Relaxed structures: Gd3AlC

In Gd3AlC, every Al atom was replaced by Ti, Zn, In or Sn. Each began in the structure of Gd3AlC, and the atoms and the lattice relaxed within its symmetry.

Gd3AlC (Pm-3m), spin-polarized, relaxed in PBE (VASP):
{"group": "Pm-3m", "cell": {"a": 4.938}, "sites": [["Al", "1a", 0, 0, 0], ["C", "1b", 0.5, 0.5, 0.5], ["Gd", "3c", 0, 0.5, 0.5]]}

Gd3InC (Pm-3m), spin-polarized, relaxed in PBE (VASP):
{"group": "Pm-3m", "cell": {"a": 4.979}, "sites": [["C", "1b", 0.5, 0.5, 0.5], ["Gd", "3c", 0, 0.5, 0.5], ["In", "1a", 0, 0, 0]]}

Gd3SnC (Pm-3m), spin-polarized, relaxed in PBE (VASP):
{"group": "Pm-3m", "cell": {"a": 4.948}, "sites": [["C", "1b", 0.5, 0.5, 0.5], ["Gd", "3c", 0, 0.5, 0.5], ["Sn", "1a", 0, 0, 0]]}

Gd3SnC (Pm-3m), held on the lattice of Gd3AlC, spin-polarized, relaxed in PBE (VASP):
{"group": "Pm-3m", "cell": {"a": 4.938}, "sites": [["C", "1b", 0.5, 0.5, 0.5], ["Gd", "3c", 0, 0.5, 0.5], ["Sn", "1a", 0, 0, 0]]}
